Magnetic moments of LaNi9Si2 (I41/amd)

The starting structure is Materials Project mp-1190732.

Method
VASP relaxed the atoms and the lattice in PBE, with PBE PAW potentials (Si, Ni_pv, La), a 520 eV cutoff, Gaussian smearing of 0.1 eV and 5×5×5 k-points along the computed cell's own vectors. The spins are collinear and spin–orbit coupling is left out, so no moment has an orbital part. An atom's moment is the part within a sphere round it, so the atoms' moments needn't add up to the cell's.

Computing times, on virtual CPUs of a shared Intel Xeon server
Method | k-points | Work | Runs | Total CPU time
PBE (VASP) | 5×5×5 | 1 cell of 24 atoms, relaxed | 2 | 2.6 h
A total includes any relaxation, mostly from another method's geometry, and further runs for band edges, spin states, other properties or references, whose cells and meshes can differ.

The PBE formation energy is against the pure elements, each relaxed by the same method, and has no fitted corrections. In a test on known compounds, such values lay typically 0.05 eV per atom from measured enthalpies, and over 0.18 in one case of ten. It doesn't show whether the crystal is stable against other compounds.

Results
Property | Method and value
Net spin moment of the 24-atom cell | PBE gives 0.00 μB
Formation energy | PBE gives −0.465 eV/atom
Volume | PBE gives 12.56 Å³ per atom

In PBE the state given has no atom with a moment of 0.1 μB or more, and no gap or one of under 0.1 eV. Its spins started with sizes of 1.5 μB on Ni. The crystal was relaxed from a start with parallel spins. No antiparallel start was tried, and one might keep its moments. The relaxation kept the symmetry of the atoms and their starting spins. Any distortions of under 0.02 Å were then averaged out.

Structure
The crystal is tetragonal (I41/amd). Its 24-atom cell in JSON:
{"lattice_angstrom": [[-4.9237, 4.9237, 3.1094], [4.9237, -4.9237, 3.1094], [4.9237, 4.9237, -3.1094]], "species": ["Si", "Si", "Si", "Si", "Ni", "Ni", "Ni", "Ni", "Ni", "Ni", "Ni", "Ni", "Ni", "Ni", "Ni", "Ni", "Ni", "Ni", "Ni", "Ni", "Ni", "Ni", "La", "La"], "fractional": [[0.875, 0.625, 0.25], [0.375, 0.125, 0.75], [0.375, 0.625, 0.25], [0.375, 0.625, 0.75], [0.5, 0.5, 0.0], [0.25, 0.75, 0.5], [0.9393, 0.7678, 0.5789], [0.9393, 0.3604, 0.1715], [0.5178, 0.1893, 0.0789], [0.5178, 0.4389, 0.3285], [0.1889, 0.7678, 0.8285], [0.1889, 0.3604, 0.4211], [0.1104, 0.1893, 0.6715], [0.1104, 0.4389, 0.9211], [0.8107, 0.4822, 0.9211], [0.8107, 0.8896, 0.3285], [0.2322, 0.0607, 0.4211], [0.2322, 0.8111, 0.1715], [0.5611, 0.4822, 0.6715], [0.5611, 0.8896, 0.0789], [0.6396, 0.0607, 0.8285], [0.6396, 0.8111, 0.5789], [0.75, 0.25, 0.5], [0.0, 0.0, 0.0]]}

Spin moments in μB, in the same order of atoms:
PBE: 0.00 0.00 0.00 0.00 0.00 0.00 0.00 0.00 0.00 0.00 0.00 0.00 0.00 0.00 0.00 0.00 0.00 0.00 0.00 0.00 0.00 0.00 0.00 0.00